Computed properties of Bi4ZnCdS8 (I-4)

Bi4ZnCdS8 was built from La2CdSe4 (I-42d) by replacing Se by S, then replacing La by Bi, then replacing 50% of the Cd by Zn in an ordered pattern.

Method
PBE: plane-wave DFT (VASP), gave the structure
PBE0@PBE: hybrid DFT (GPAW), at the PBE geometry
PET-OMAD-S: machine-learned potential, relaxed for itself

Computing times, on virtual CPUs of a shared server
Method | k-points | One run
PBE (VASP) | 4×4×4 | not given
GLLB-SC (GPAW) | 4×4×4 | 4.9 min on 4 CPUs
PBE0@PBE (GPAW) | 2×2×2 | 4.7 min on 4 CPUs
PET-OMAD-S | n/a | under 1 s on 1 CPU
One run is the wall time to compute the 14-atom cell from scratch, at fixed geometry with those k-points, plus any analysis of its bands, orbitals and charges, which differs between methods.

The PBE0@PBE k-mesh misses a band edge, which was reached by a step of 0.29 eV along the PBE bands. Spin-orbit coupling is left out of the properties listed below, though the crystal holds Bi. The formation energy's elemental references include the S8 molecule. In PBE, the valence edge lies off the points of symmetry and was only roughly located, which at times puts the hole mass 10% or more off. A review of the runs doubts the band gap from PBE0@PBE (GPAW), as the step to a band edge, which was taken from another method's bands, may not hold here.

Structure
{"space_group": "I-4 (No. 82)", "abc_angstrom": [9.505, 9.505, 8.32], "angles": [90, 90, 90], "sites": [["S", "8g", 0.272, 0.0462, 0.1374], ["S", "8g", 0.2543, 0.4558, 0.1219], ["Zn", "2d", 0.5, 0, 0.25], ["Cd", "2b", 0, 0, 0.5], ["Bi", "8g", 0.2518, 0.2752, 0.3731]]}

Properties
Band gap (eV): PBE gives 1.21, PBE0@PBE gives 2.42
Formation energy (eV/atom): PBE gives −0.393, PET-OMAD-S gives −0.427
Volume per atom (Å³): PBE gives 26.85, PET-OMAD-S gives 25.61
Bulk modulus (GPa): PET-OMAD-S gives 51
Harmonic-mean hole mass (m_e): PBE gives 1.35

In PBE the gap is indirect; the valence edge is mainly S p and Bi s; the conduction edge is mainly Bi p. Local-orbital PBE+D3 in the program CP2K disagrees on the harmonic-mean hole mass, giving 0.95 m_e.

Stability
At 0 K, PET-OMAD-S finds no imaginary vibration at the zone centre. Its PBE energy of mixing from Bi2CdS4 and Bi2ZnS4 in the I-42d structure is +3 meV/atom.